Relaxed structures from a DFT study of Cl on Te's site in Te (P3121)

They can include metastable forms and reference structures, such as a clean host or a free molecule. Learned potentials proposed many of the starting structures, and made any amorphous part.

A periodic cell (ClTe116, charge -1), relaxed in r2SCAN+rVV10:
117
Lattice="11.1806 11.6192 5.9455 -11.1806 11.6192 -5.9455 -6.7084 11.6192 11.8911" pbc="T T T"
Cl -10.248 12.03 -3.282
Te -5.047 8.777 -1.967
Te -7.12 12.687 -1.977
Te -9.531 16.526 -1.98
Te -5.086 16.488 -1.989
Te -5.057 6.71 0.02
Te -0.604 6.703 0.007
Te -7.229 10.639 -0.003
Te -2.803 10.588 0.01
Te -5.055 14.403 0.004
Te -9.521 14.461 0.012
Te -0.597 14.477 0.022
Te -11.764 18.32 0.008
Te -7.309 18.311 0.012
Te -2.872 18.282 -0.027
Te -0.548 22.096 -0.031
Te -1.029 19.377 1.935
Te -3.094 23.146 1.877
Te -1.045 3.858 1.987
Te 3.427 3.866 1.974
Te -3.263 7.728 2.006
Te 1.217 7.716 1.97
Te -5.466 11.62 2.006
Te -1.021 11.613 1.994
Te 3.436 11.6 1.98
Te -12.214 15.474 1.982
Te -7.718 15.478 1.984
Te -3.278 15.482 1.994
Te 1.205 15.487 1.994
Te -5.5 19.328 1.979
Te -14.521 19.413 2.04
Te -10.019 19.375 1.998
Te 3.429 19.356 1.994
Te -2.84 4.917 3.944
Te -9.543 16.53 3.942
Te -2.803 20.409 3.925
Te -4.983 24.207 3.893
Te -5.06 8.777 3.987
Te -0.577 8.759 3.967
Te 3.881 8.762 3.971
Te -7.289 12.64 3.972
Te -2.809 12.649 3.979
Te 1.652 12.649 3.964
Te 6.134 12.628 3.967
Te -5.067 16.503 3.971
Te 3.896 16.513 3.961
Te -0.578 16.557 3.956
Te -11.809 20.43 3.983
Te -7.281 20.374 3.965
Te 1.663 20.409 3.96
Te -0.821 24.498 4.224
Te 1.649 10.579 5.948
Te 6.161 10.551 5.944
Te 8.362 14.429 5.942
Te -9.536 14.462 5.94
Te -0.587 14.49 5.947
Te -11.78 18.342 5.945
Te -7.303 18.308 5.948
Te -2.838 18.342 5.916
Te 1.66 18.373 5.919
Te -9.493 22.175 5.939
Te -5.04 22.198 5.917
Te -2.88 26.04 5.944
Te -7.301 26.067 5.937
Te -2.807 10.571 5.966
Te -5.06 14.441 5.963
Te 3.886 14.451 5.951
Te -14.041 22.242 6.024
Te -0.659 22.29 6.019
Te -5.532 11.566 7.936
Te 3.467 11.591 7.92
Te -7.762 15.477 7.925
Te -3.286 15.469 7.944
Te 1.193 15.507 7.931
Te 5.681 15.469 7.924
Te -9.987 19.346 7.927
Te -5.513 19.327 7.936
Te -1.062 19.364 7.918
Te 3.432 19.378 7.932
Te -12.131 23.218 7.916
Te -7.713 23.217 7.923
Te -3.301 23.237 7.947
Te -9.995 27.084 7.919
Te -5.565 27.111 7.948
Te -1.043 11.614 7.952
Te 1.178 23.247 7.965
Te -7.321 12.539 9.944
Te -2.842 12.629 9.945
Te 1.68 12.623 9.907
Te -5.095 16.449 9.941
Te -9.548 16.512 9.909
Te -0.623 16.52 9.904
Te 3.887 16.513 9.908
Te -7.304 20.378 9.907
Te -2.837 20.378 9.914
Te 1.618 20.376 9.901
Te -9.496 24.266 9.904
Te -5.098 24.278 9.923
Te -0.611 24.27 9.945
Te -7.338 28.171 9.932
Te -2.824 28.161 9.884
Te -5.241 32.11 9.993
Te -5.099 14.409 11.896
Te -0.601 14.441 11.874
Te -2.818 18.315 11.905
Te 1.616 18.288 11.865
Te 6.127 18.348 11.94
Te -5.065 22.195 11.898
Te -0.583 22.198 11.914
Te 3.866 22.169 11.888
Te -2.829 26.087 11.884
Te -5.095 29.986 11.91
Te -0.989 19.343 13.904
Te 3.373 19.338 13.875
Te 1.24 23.22 13.894
Te -1.034 27.091 13.867
Te 1.525 20.328 15.816

A periodic cell (ClTe53, charge -1), relaxed in r2SCAN+rVV10 with forces of up to 0.11 eV/Å left:
54
Lattice="-13.4167 0 0 -6.7084 -11.6192 0 -6.7084 3.8731 11.8911" pbc="T T T"
Te -13.947 -8.771 0.026
Te -16.241 -4.888 0.024
Te -11.72 -4.895 0.04
Te -7.276 -4.853 0.024
Te -9.529 -8.811 0.055
Te -9.281 -0.982 0.075
Te -4.946 -0.978 0.067
Cl -12.457 -0.421 1.285
Te -7.718 -7.756 2.045
Te -16.723 -7.679 1.967
Te -12.144 -7.707 2.008
Te -9.941 -3.86 2.041
Te -14.458 -3.837 1.989
Te -5.479 -3.818 2
Te -7.492 0.071 2.026
Te -3.028 0.101 2.09
Te -18.489 -6.682 3.94
Te -13.96 -6.715 3.945
Te -16.218 -2.8 3.945
Te -9.417 1.037 3.899
Te -13.936 1.174 3.945
Te -9.504 -6.692 3.998
Te -11.734 -2.816 3.96
Te -7.229 -2.791 3.974
Te -4.913 1.105 3.991
Te -18.62 -8.862 5.876
Te -13.988 -8.842 5.921
Te -11.787 -4.889 5.949
Te -14.063 -0.91 5.867
Te -9.606 -8.758 6.022
Te -20.69 -4.908 5.98
Te -16.275 -4.94 5.971
Te -18.408 -1.001 6.003
Te -9.442 -0.98 5.957
Te -16.747 -7.753 7.883
Te -21.131 -7.696 7.949
Te -12.144 -7.735 7.884
Te -14.501 -3.868 7.941
Te -9.973 -3.814 7.946
Te -12.305 0.071 7.898
Te -7.677 0.064 7.948
Te -18.892 -3.832 7.956
Te -16.574 0.042 7.971
Te -14.043 -6.776 9.834
Te -18.422 -6.692 9.894
Te -20.662 -2.8 9.911
Te -16.211 -2.837 9.923
Te -11.752 -2.73 9.872
Te -18.367 1.065 9.922
Te -9.574 1.104 9.855
Te -13.988 1.166 9.926
Te -22.846 -6.683 9.965
Te -7.516 2.625 11.626
Te -11.798 -4.799 11.871

A periodic cell (ClTe53, net moment 1 μB), relaxed in HSE06:
54
Lattice="-13.4167 0 0 -6.7084 -11.6192 0 -6.7084 3.8731 11.8911" pbc="T T T"
Te -13.978 -8.799 0.005
Te -16.267 -4.945 0.009
Te -11.774 -4.898 0.018
Te -7.294 -4.882 0.012
Te -5.005 -1.031 -0.001
Te -9.512 -1.015 0.053
Te -12.247 -7.753 1.976
Te -16.715 -7.71 1.965
Te -7.784 -7.731 1.952
Te -14.531 -3.862 1.963
Te -10.031 -3.904 2.009
Te -5.551 -3.853 1.984
Te -7.705 -0.001 1.988
Te -3.252 0.014 1.967
Cl -12.645 0.283 2.443
Te -13.968 -6.763 3.93
Te -18.435 -6.714 3.921
Te -9.476 -6.743 3.914
Te -16.23 -2.836 3.925
Te -7.254 -2.846 3.949
Te -9.386 1.021 3.936
Te -4.979 1.007 3.929
Te -11.735 -2.934 3.974
Te -14.188 1.239 4.165
Te -22.889 -8.823 5.943
Te -13.991 -8.83 5.925
Te -18.451 -8.746 5.941
Te -20.688 -4.892 5.948
Te -16.239 -4.873 5.932
Te -11.76 -4.942 5.949
Te -9.489 -1.004 5.925
Te -18.441 -1.006 5.969
Te -14.054 -0.895 5.976
Te -21.128 -7.763 7.945
Te -12.249 -7.797 7.9
Te -16.693 -7.737 7.906
Te -18.959 -3.86 7.929
Te -10.008 -3.882 7.927
Te -14.524 -3.826 7.906
Te -7.787 -0.009 7.935
Te -16.715 0.027 7.968
Te -12.259 0.051 7.963
Te -22.868 -6.797 9.902
Te -13.994 -6.846 9.866
Te -18.42 -6.748 9.874
Te -20.679 -2.879 9.891
Te -11.743 -2.887 9.886
Te -16.22 -2.828 9.873
Te -18.481 1.041 9.916
Te -9.586 0.959 9.858
Te -13.987 1.057 9.924
Te -7.427 2.688 11.657
Te -25.161 -4.871 11.88
Te -16.225 -4.898 11.869

A periodic cell (ClTe53, net moment 1 μB), relaxed in DD-RSH-CAM:
54
Lattice="-13.4167 0 0 -6.7084 -11.6192 0 -6.7084 3.8731 11.8911" pbc="T T T"
Te -13.991 -8.819 0.006
Te -16.282 -4.968 0.008
Te -11.79 -4.919 0.017
Te -7.311 -4.9 0.01
Te -9.517 -1.036 0.041
Te -12.223 -7.751 1.978
Te -16.695 -7.705 1.966
Te -7.758 -7.731 1.955
Te -14.508 -3.857 1.96
Te -10.009 -3.9 2.01
Te -5.53 -3.851 1.984
Te -7.684 0.003 1.993
Te -3.232 0.014 1.972
Cl -12.623 0.295 2.424
Te -18.446 -6.694 3.921
Te -13.975 -6.743 3.928
Te -9.483 -6.717 3.906
Te -16.241 -2.815 3.92
Te -7.263 -2.826 3.948
Te -9.384 1.038 3.944
Te -4.99 1.025 3.931
Te -11.742 -2.923 3.978
Te -14.19 1.241 4.159
Te -14.01 -8.855 5.924
Te -22.899 -8.847 5.935
Te -18.465 -8.768 5.942
Te -20.703 -4.912 5.949
Te -16.252 -4.892 5.929
Te -9.501 -1.031 5.929
Te -11.777 -4.966 5.951
Te -18.458 -1.03 5.972
Te -14.068 -0.926 5.971
Te -21.1 -7.758 7.95
Te -12.239 -7.79 7.906
Te -16.673 -7.736 7.908
Te -18.934 -3.857 7.929
Te -9.983 -3.88 7.929
Te -14.505 -3.824 7.906
Te -7.759 -0.007 7.931
Te -16.687 0.03 7.97
Te -12.228 0.051 7.976
Te -22.868 -6.774 9.903
Te -14.008 -6.827 9.886
Te -18.429 -6.726 9.874
Te -20.687 -2.86 9.887
Te -11.754 -2.864 9.884
Te -16.228 -2.807 9.869
Te -9.606 0.978 9.851
Te -18.492 1.059 9.914
Te -14.003 1.077 9.924
Te -7.442 2.666 11.667
Te -16.236 -4.92 11.872
Te -11.759 -4.882 11.873
Te -11.731 2.818 11.887

A periodic cell (ClTe53, charge +1), relaxed in HSE06:
54
Lattice="-13.4167 0 0 -6.7084 -11.6192 0 -6.7084 3.8731 11.8911" pbc="T T T"
Te -13.974 -8.804 0.017
Te -11.749 -4.949 0.046
Te -7.3 -4.887 0.008
Te -9.489 -1.012 0.049
Te -5.079 -1.025 0.005
Te -16.187 -4.948 0.102
Te -7.766 -7.748 1.931
Te -12.254 -7.758 1.996
Te -16.682 -7.654 1.967
Te -14.488 -3.864 2.034
Te -9.991 -3.927 2.024
Te -5.575 -3.837 1.982
Te -7.73 0.019 2.002
Te -3.364 0.017 1.989
Cl -12.983 0.035 2.073
Te -18.434 -6.661 3.914
Te -13.958 -6.738 3.949
Te -9.437 -6.726 3.883
Te -9.436 1.025 3.943
Te -11.679 -2.928 3.99
Te -16.224 -2.827 3.959
Te -7.26 -2.827 3.952
Te -5.043 1.023 3.956
Te -14.279 1.206 4.121
Te -22.786 -8.831 5.894
Te -14.008 -8.806 5.936
Te -18.456 -8.713 5.914
Te -20.672 -4.881 5.948
Te -16.228 -4.881 5.95
Te -11.719 -4.915 5.966
Te -18.464 -1.022 5.974
Te -14.086 -0.92 5.957
Te -9.438 -0.939 5.984
Te -21.062 -7.751 7.947
Te -12.287 -7.8 7.92
Te -16.732 -7.712 7.893
Te -18.948 -3.863 7.933
Te -14.506 -3.852 7.923
Te -9.961 -3.858 7.936
Te -7.639 0.025 7.935
Te -12.338 0.07 7.938
Te -16.7 -0.011 7.97
Te -22.835 -6.809 9.889
Te -14.045 -6.85 9.859
Te -18.452 -6.73 9.88
Te -20.647 -2.886 9.903
Te -16.204 -2.863 9.887
Te -11.692 -2.831 9.881
Te -18.408 0.967 9.934
Te -14.02 1.061 9.921
Te -9.396 1.056 9.942
Te -7.637 2.603 11.62
Te -16.228 -4.926 11.873
Te -25.106 -4.805 11.872

A periodic cell (ClTe53, atomic moments summing to 0.6 μB), relaxed in HSE06:
54
Lattice="-13.4167 0 0 -6.7084 -11.6192 0 -6.7084 3.8731 11.8911" pbc="T T T"
Te -13.975 -8.795 0.004
Te -16.267 -4.943 0.009
Te -11.774 -4.894 0.017
Te -7.294 -4.878 0.013
Te -9.499 -1.013 0.048
Te -12.25 -7.75 1.976
Te -16.719 -7.708 1.964
Te -7.788 -7.733 1.951
Te -14.535 -3.862 1.962
Te -10.035 -3.906 2.01
Te -5.554 -3.856 1.985
Te -7.703 0.002 1.99
Te -3.258 0.014 1.968
Cl -12.658 0.283 2.452
Te -13.968 -6.764 3.93
Te -18.435 -6.717 3.921
Te -9.473 -6.749 3.915
Te -16.229 -2.839 3.924
Te -7.253 -2.849 3.948
Te -9.38 1.018 3.938
Te -4.977 1.004 3.931
Te -11.732 -2.941 3.977
Te -14.188 1.239 4.17
Te -22.885 -8.822 5.945
Te -13.993 -8.829 5.922
Te -18.452 -8.745 5.942
Te -20.687 -4.891 5.947
Te -16.239 -4.871 5.931
Te -9.482 -1.005 5.924
Te -11.757 -4.943 5.951
Te -18.439 -1.006 5.967
Te -14.052 -0.888 5.981
Te -21.126 -7.762 7.945
Te -12.256 -7.799 7.899
Te -16.697 -7.736 7.906
Te -18.963 -3.86 7.927
Te -10.01 -3.88 7.928
Te -14.53 -3.825 7.906
Te -7.789 -0.009 7.935
Te -16.716 0.025 7.967
Te -12.259 0.053 7.968
Te -13.996 -6.85 9.864
Te -22.862 -6.799 9.901
Te -18.418 -6.75 9.874
Te -20.677 -2.881 9.889
Te -11.741 -2.883 9.886
Te -16.222 -2.828 9.872
Te -18.478 1.04 9.913
Te -9.586 0.957 9.858
Te -13.984 1.058 9.926
Te -7.432 2.684 11.646
Te -16.227 -4.895 11.868
Te -11.741 -4.864 11.877
Te -11.711 2.845 11.889

A periodic cell (ClTe53, charge -1), relaxed in HSE06:
54
Lattice="-13.4167 0 0 -6.7084 -11.6192 0 -6.7084 3.8731 11.8911" pbc="T T T"
Te -11.793 -4.854 0.016
Te -7.305 -4.873 0.012
Te -9.485 -1.03 0.036
Te -16.754 -7.739 1.942
Te -14.535 -3.819 1.912
Te -3.158 -0.027 1.917
Te -12.247 -7.746 1.966
Te -7.807 -7.742 1.952
Te -10.051 -3.892 2.011
Te -5.55 -3.863 1.98
Te -7.649 -0.014 1.966
Cl -12.48 0.457 2.621
Te -13.959 -6.76 3.918
Te -9.492 -6.771 3.923
Te -18.434 -6.749 3.912
Te -7.252 -2.853 3.945
Te -16.23 -2.832 3.892
Te -9.282 1.022 3.931
Te -4.931 0.975 3.889
Te -11.755 -2.937 3.975
Te -14.192 1.254 4.193
Te -18.428 -8.751 5.944
Te -13.964 -8.819 5.918
Te -20.698 -4.888 5.944
Te -16.246 -4.855 5.911
Te -11.77 -4.946 5.95
Te -9.474 -1.006 5.904
Te -22.958 -8.848 5.95
Te -18.441 -0.984 5.964
Te -14.07 -0.883 5.987
Te -21.152 -7.788 7.919
Te -12.271 -7.784 7.932
Te -16.66 -7.74 7.904
Te -18.972 -3.854 7.921
Te -10.035 -3.884 7.93
Te -14.55 -3.826 7.9
Te -7.829 -0.006 7.944
Te -12.25 0.031 7.979
Te -16.76 0.062 7.983
Te -9.679 0.914 9.832
Te -13.984 -6.877 9.934
Te -22.852 -6.815 9.898
Te -18.402 -6.774 9.859
Te -20.687 -2.869 9.884
Te -11.788 -2.931 9.886
Te -16.24 -2.815 9.857
Te -13.998 1.056 9.927
Te -18.57 1.116 9.962
Te -9.606 -1.06 11.844
Te -20.693 2.668 11.791
Te -20.682 -4.914 11.886
Te -16.235 -4.891 11.861
Te -11.803 -4.927 11.853
Te -11.678 2.83 11.872

A periodic cell (ClTe53, charge +1), relaxed in DD-RSH-CAM:
54
Lattice="-13.4167 0 0 -6.7084 -11.6192 0 -6.7084 3.8731 11.8911" pbc="T T T"
Te -13.988 -8.823 0.018
Te -11.766 -4.969 0.041
Te -7.315 -4.907 0.007
Te -9.501 -1.029 0.044
Te -5.087 -1.049 0.005
Te -16.202 -4.973 0.103
Te -7.74 -7.747 1.939
Te -12.229 -7.756 1.996
Te -16.665 -7.663 1.971
Te -14.464 -3.86 2.026
Te -9.972 -3.921 2.022
Te -5.552 -3.835 1.982
Te -7.712 0.02 2.003
Te -3.342 0.019 1.994
Cl -12.945 0.042 2.069
Te -13.968 -6.721 3.947
Te -9.448 -6.696 3.879
Te -18.444 -6.645 3.918
Te -9.441 1.038 3.948
Te -11.694 -2.915 3.988
Te -16.23 -2.804 3.955
Te -7.268 -2.805 3.952
Te -5.052 1.044 3.955
Te -14.273 1.211 4.115
Te -22.803 -8.847 5.893
Te -14.024 -8.829 5.938
Te -18.47 -8.737 5.92
Te -16.239 -4.905 5.949
Te -14.1 -0.956 5.945
Te -20.688 -4.903 5.951
Te -11.738 -4.937 5.963
Te -18.477 -1.046 5.973
Te -9.455 -0.979 5.977
Te -12.269 -7.788 7.922
Te -16.706 -7.714 7.894
Te -18.926 -3.861 7.935
Te -9.938 -3.857 7.938
Te -14.487 -3.848 7.922
Te -7.625 0.018 7.927
Te -12.315 0.062 7.938
Te -21.044 -7.742 7.956
Te -16.676 -0.008 7.971
Te -22.845 -6.776 9.898
Te -14.049 -6.817 9.873
Te -18.459 -6.709 9.88
Te -20.659 -2.864 9.9
Te -16.211 -2.841 9.887
Te -11.702 -2.807 9.882
Te -18.422 0.989 9.927
Te -14.03 1.08 9.918
Te -9.417 1.068 9.932
Te -7.632 2.605 11.638
Te -16.235 -4.951 11.874
Te -25.124 -4.823 11.868

A periodic cell (ClTe53, atomic moments summing to 0.8 μB), relaxed in DD-RSH-CAM:
54
Lattice="-13.4167 0 0 -6.7084 -11.6192 0 -6.7084 3.8731 11.8911" pbc="T T T"
Te -13.99 -8.817 0.006
Te -16.281 -4.966 0.008
Te -11.789 -4.918 0.018
Te -7.311 -4.898 0.011
Te -9.513 -1.036 0.04
Te -12.225 -7.751 1.978
Te -16.697 -7.704 1.966
Te -7.76 -7.731 1.954
Te -14.51 -3.856 1.96
Te -10.012 -3.9 2.01
Te -5.532 -3.851 1.984
Te -7.685 0.003 1.993
Te -3.235 0.014 1.972
Cl -12.635 0.295 2.429
Te -18.444 -6.695 3.921
Te -13.974 -6.746 3.927
Te -9.48 -6.72 3.906
Te -16.24 -2.817 3.919
Te -7.262 -2.828 3.948
Te -9.382 1.038 3.945
Te -4.988 1.023 3.931
Te -11.74 -2.926 3.978
Te -14.191 1.241 4.161
Te -14.009 -8.854 5.923
Te -22.898 -8.845 5.935
Te -18.464 -8.765 5.943
Te -20.701 -4.911 5.948
Te -16.251 -4.891 5.928
Te -9.498 -1.03 5.928
Te -11.775 -4.966 5.951
Te -18.457 -1.029 5.971
Te -14.067 -0.923 5.972
Te -21.101 -7.758 7.95
Te -12.241 -7.792 7.906
Te -16.676 -7.736 7.908
Te -18.936 -3.857 7.929
Te -9.984 -3.88 7.929
Te -14.508 -3.823 7.905
Te -7.761 -0.008 7.931
Te -16.69 0.029 7.969
Te -12.231 0.052 7.976
Te -22.865 -6.775 9.904
Te -14.006 -6.829 9.886
Te -18.427 -6.728 9.875
Te -20.685 -2.861 9.888
Te -11.752 -2.863 9.885
Te -16.227 -2.809 9.869
Te -9.605 0.976 9.851
Te -18.491 1.057 9.914
Te -14.003 1.077 9.925
Te -7.441 2.668 11.665
Te -16.236 -4.919 11.871
Te -11.757 -4.879 11.872
Te -11.73 2.82 11.887

A periodic cell (ClTe53, charge -1), relaxed in DD-RSH-CAM:
54
Lattice="-13.4167 0 0 -6.7084 -11.6192 0 -6.7084 3.8731 11.8911" pbc="T T T"
Te -11.808 -4.883 0.019
Te -7.331 -4.894 0.005
Te -9.497 -1.056 0.017
Te -16.727 -7.72 1.941
Te -14.501 -3.809 1.919
Te -3.139 -0.024 1.931
Te -12.22 -7.74 1.969
Te -7.778 -7.736 1.954
Te -10.021 -3.883 2.014
Te -5.526 -3.858 1.975
Te -7.63 -0.008 1.976
Cl -12.466 0.458 2.579
Te -18.448 -6.728 3.908
Te -13.964 -6.736 3.917
Te -9.499 -6.742 3.911
Te -16.243 -2.81 3.888
Te -7.259 -2.836 3.943
Te -9.292 1.041 3.941
Te -4.952 0.992 3.895
Te -11.757 -2.92 3.98
Te -14.192 1.248 4.179
Te -22.96 -8.874 5.935
Te -18.448 -8.77 5.946
Te -13.984 -8.843 5.92
Te -20.715 -4.909 5.944
Te -16.26 -4.871 5.905
Te -9.489 -1.032 5.913
Te -11.788 -4.97 5.953
Te -18.46 -1.015 5.967
Te -14.077 -0.919 5.984
Te -21.12 -7.779 7.929
Te -12.251 -7.776 7.939
Te -16.643 -7.742 7.91
Te -10.005 -3.882 7.929
Te -18.943 -3.848 7.923
Te -14.523 -3.821 7.901
Te -7.792 0 7.945
Te -12.214 0.037 7.997
Te -16.718 0.059 7.982
Te -9.685 0.942 9.841
Te -13.998 -6.856 9.949
Te -22.859 -6.79 9.898
Te -18.412 -6.754 9.861
Te -11.807 -2.911 9.879
Te -20.696 -2.846 9.881
Te -16.25 -2.798 9.853
Te -14.026 1.075 9.925
Te -18.564 1.12 9.957
Te -11.82 -4.936 11.848
Te -9.629 -1.087 11.841
Te -20.729 2.645 11.804
Te -20.698 -4.935 11.885
Te -16.247 -4.918 11.866
Te -11.708 2.798 11.865
